Relaxed structures: ZnHfN2

Films of ZnHfN2 with (11-20) faces were cut to different thicknesses. Each has the bulk's composition, and bare surfaces. Indices refer to the conventional cell of the ordered crystal (R-3m). The in-plane lattice was held at the bulk's, and all atoms relaxed.

ZnHfN2 (R-3m), relaxed in HSE06 (VASP):
{"group": "R-3m", "cell": {"a": 3.316, "c": 17.29}, "sites": [["Hf", "3b", 0, 0, 0.5], ["N", "6c", 0, 0, 0.1048], ["Zn", "3a", 0, 0, 0]]}

The (11-20) surface of ZnHfN2 (R-3m), 5.0 Å film, relaxed in HSE06 (VASP):
12
Lattice="6.073 -0.0029 0 -1.8079 5.4514 0 0 0 16.3007" pbc="T T F"
Zn -0.904 2.726 6.399
N 3.508 1.988 6.538
N 0.757 3.461 6.538
Hf 3.037 -0.001 6.662
Zn 0 0 8.15
N 1.725 0.568 8.15
Hf 2.133 2.724 8.15
N 2.54 4.881 8.15
Hf 3.037 -0.001 9.638
N 3.508 1.988 9.763
N 0.757 3.461 9.763
Zn -0.904 2.726 9.902

The (11-20) surface of ZnHfN2 (R-3m), 5.0 Å film, relaxed in PBEsol (VASP):
12
Lattice="6.0539 0 0 -1.7996 5.4263 0 0 0 16.3007" pbc="T T F"
Zn -0.9 2.713 6.474
N 3.494 1.997 6.551
N 0.761 3.43 6.551
Hf 3.027 0 6.657
Zn 0 0 8.15
N 1.722 0.554 8.15
Hf 2.127 2.713 8.15
N 2.532 4.872 8.15
Hf 3.027 0 9.643
N 3.494 1.997 9.749
N 0.761 3.43 9.749
Zn -0.9 2.713 9.827

The (11-20) surface of ZnHfN2 (R-3m), 5.0 Å film, relaxed in r2SCAN (VASP):
12
Lattice="6.0734 -0.0027 0 -1.8078 5.451 0 0 0 16.3007" pbc="T T F"
Zn -0.904 2.726 6.43
N 3.508 1.995 6.541
N 0.758 3.453 6.541
Hf 3.037 -0.001 6.656
Zn 0 0 8.15
N 1.725 0.564 8.15
Hf 2.133 2.724 8.15
N 2.541 4.884 8.15
Hf 3.037 -0.001 9.645
N 3.508 1.995 9.76
N 0.758 3.453 9.76
Zn -0.904 2.726 9.871

The (11-20) surface of ZnHfN2 (R-3m), 6.6 Å film, relaxed in HSE06 (VASP):
16
Lattice="6.073 -0.0029 0 -1.8079 5.4514 0 0 0 17.9511" pbc="T T F"
Zn -0.904 2.726 6.335
N 3.524 1.977 6.503
N 0.741 3.472 6.503
Hf 3.037 -0.001 6.82
Hf 2.133 2.724 7.873
Zn 0 0 8.173
N 1.697 0.616 8.179
N 2.568 4.832 8.179
N 3.472 2.107 9.772
Zn -0.904 2.726 9.778
N 0.793 3.342 9.772
Hf 3.037 -0.001 10.078
Hf 2.133 2.724 11.131
N 1.645 0.746 11.448
N 2.62 4.702 11.448
Zn 0 0 11.616

The (11-20) surface of ZnHfN2 (R-3m), 6.6 Å film, relaxed in PBEsol (VASP):
16
Lattice="6.0539 0 0 -1.7996 5.4263 0 0 0 17.9511" pbc="T T F"
Zn -0.9 2.713 6.42
N 3.512 1.981 6.52
N 0.742 3.445 6.52
Hf 3.027 0 6.811
Hf 2.127 2.713 7.9
Zn 0 0 8.198
N 1.696 0.6 8.191
N 2.558 4.826 8.191
N 3.458 2.113 9.76
Zn -0.9 2.713 9.753
N 0.796 3.313 9.76
Hf 3.027 0 10.051
Hf 2.127 2.713 11.14
N 1.642 0.732 11.431
N 2.612 4.694 11.431
Zn 0 0 11.531

The (11-20) surface of ZnHfN2 (R-3m), 6.6 Å film, relaxed in r2SCAN (VASP):
16
Lattice="6.0734 -0.0027 0 -1.8078 5.451 0 0 0 17.9511" pbc="T T F"
Zn -0.904 2.726 6.375
N 3.524 1.983 6.505
N 0.742 3.466 6.505
Hf 3.037 -0.001 6.809
Hf 2.133 2.724 7.88
Zn 0 0 8.184
N 1.698 0.611 8.181
N 2.568 4.838 8.181
N 3.472 2.112 9.77
Zn -0.904 2.726 9.767
N 0.794 3.336 9.77
Hf 3.037 -0.001 10.071
Hf 2.133 2.724 11.142
N 1.646 0.74 11.446
N 2.62 4.708 11.446
Zn 0 0 11.576

The (11-20) surface of ZnHfN2 (R-3m), 8.3 Å film, relaxed in HSE06 (VASP):
20
Lattice="6.073 -0.0029 0 -1.8079 5.4514 0 0 0 19.6015" pbc="T T F"
Zn -0.904 2.726 6.36
N 3.518 1.986 6.522
N 0.747 3.462 6.522
Hf 3.037 -0.001 6.716
Hf 2.133 2.724 8.014
Zn 0 0 8.098
N 1.716 0.573 8.145
N 2.55 4.875 8.145
Hf 3.037 -0.001 9.801
N 3.434 2.153 9.801
Zn -0.904 2.726 9.801
N 0.831 3.296 9.801
Zn 0 0 11.504
N 1.716 0.573 11.457
N 2.55 4.875 11.457
Hf 2.133 2.724 11.587
Hf 3.037 -0.001 12.886
N 3.518 1.986 13.079
N 0.747 3.462 13.079
Zn -0.904 2.726 13.241

The (11-20) surface of ZnHfN2 (R-3m), 8.3 Å film, relaxed in PBEsol (VASP):
20
Lattice="6.0539 0 0 -1.7996 5.4263 0 0 0 19.6015" pbc="T T F"
N 3.505 1.991 6.541
Zn -0.9 2.713 6.454
N 0.75 3.435 6.541
Hf 3.027 0 6.716
Hf 2.127 2.713 8.025
Zn 0 0 8.134
N 1.711 0.566 8.153
N 2.544 4.861 8.153
Hf 3.027 0 9.801
N 3.425 2.153 9.801
Zn -0.9 2.713 9.801
N 0.829 3.273 9.801
N 1.711 0.566 11.449
N 2.544 4.861 11.449
Zn 0 0 11.467
Hf 2.127 2.713 11.577
Hf 3.027 0 12.885
N 3.505 1.991 13.06
Zn -0.9 2.713 13.148
N 0.75 3.435 13.06

The (11-20) surface of ZnHfN2 (R-3m), 8.3 Å film, relaxed in r2SCAN (VASP):
20
Lattice="6.0734 -0.0027 0 -1.8078 5.451 0 0 0 19.6015" pbc="T T F"
Zn -0.904 2.726 6.409
N 3.517 1.992 6.526
N 0.748 3.456 6.526
Hf 3.037 -0.001 6.709
Hf 2.133 2.724 8.014
Zn 0 0 8.114
N 1.715 0.571 8.146
N 2.551 4.877 8.146
Hf 3.037 -0.001 9.801
N 3.437 2.156 9.801
Zn -0.904 2.726 9.801
N 0.829 3.292 9.801
Zn 0 0 11.487
N 1.715 0.571 11.456
N 2.551 4.877 11.456
Hf 2.133 2.724 11.587
Hf 3.037 -0.001 12.893
N 3.517 1.992 13.075
N 0.748 3.456 13.075
Zn -0.904 2.726 13.192

The (11-20) surface of ZnHfN2 (R-3m), 9.9 Å film, relaxed in HSE06 (VASP):
24
Lattice="6.073 -0.0029 0 -1.8079 5.4514 0 0 0 21.2518" pbc="T T F"
Zn -0.904 2.726 6.346
N 3.522 1.985 6.514
N 0.743 3.463 6.514
Hf 3.037 -0.001 6.767
Hf 2.133 2.724 7.932
Zn 0 0 8.121
N 1.704 0.598 8.15
N 2.561 4.85 8.15
N 3.454 2.142 9.79
Zn -0.904 2.726 9.75
N 0.811 3.306 9.79
Hf 3.037 -0.001 9.944
Hf 2.133 2.724 11.308
Zn 0 0 11.502
N 1.715 0.58 11.462
N 2.55 4.868 11.462
N 3.465 2.125 13.102
Zn -0.904 2.726 13.131
N 0.8 3.324 13.102
Hf 3.037 -0.001 13.32
Hf 2.133 2.724 14.485
N 1.647 0.738 14.738
N 2.618 4.711 14.738
Zn 0 0 14.906

The (11-20) surface of ZnHfN2 (R-3m), 9.9 Å film, relaxed in PBEsol (VASP):
24
Lattice="6.0539 0 0 -1.7996 5.4263 0 0 0 21.2518" pbc="T T F"
Zn -0.9 2.713 6.438
N 3.509 1.99 6.536
N 0.745 3.437 6.536
Hf 3.027 0 6.767
Hf 2.127 2.713 7.956
Zn 0 0 8.163
N 1.701 0.588 8.165
N 2.553 4.839 8.165
N 3.446 2.138 9.792
Zn -0.9 2.713 9.756
N 0.808 3.288 9.792
Hf 3.027 0 9.936
Hf 2.127 2.713 11.316
Zn 0 0 11.496
N 1.708 0.575 11.46
N 2.546 4.851 11.46
N 3.453 2.126 13.087
Zn -0.9 2.713 13.089
N 0.802 3.301 13.087
Hf 3.027 0 13.296
Hf 2.127 2.713 14.485
N 1.645 0.724 14.716
N 2.609 4.703 14.716
Zn 0 0 14.814

The (11-20) surface of ZnHfN2 (R-3m), 9.9 Å film, relaxed in r2SCAN (VASP):
24
Lattice="6.0734 -0.0027 0 -1.8078 5.451 0 0 0 21.2518" pbc="T T F"
Zn -0.904 2.726 6.381
N 3.521 1.991 6.511
N 0.744 3.457 6.511
Hf 3.037 -0.001 6.754
Hf 2.133 2.724 7.931
Zn 0 0 8.128
N 1.705 0.595 8.148
N 2.561 4.854 8.148
N 3.456 2.144 9.789
Zn -0.904 2.726 9.758
N 0.81 3.304 9.789
Hf 3.037 -0.001 9.938
Hf 2.133 2.724 11.314
Zn 0 0 11.494
N 1.714 0.579 11.463
N 2.552 4.87 11.463
N 3.465 2.128 13.103
Zn -0.904 2.726 13.123
N 0.801 3.32 13.103
Hf 3.037 -0.001 13.321
Hf 2.133 2.724 14.498
N 1.648 0.732 14.74
N 2.617 4.716 14.74
Zn 0 0 14.871
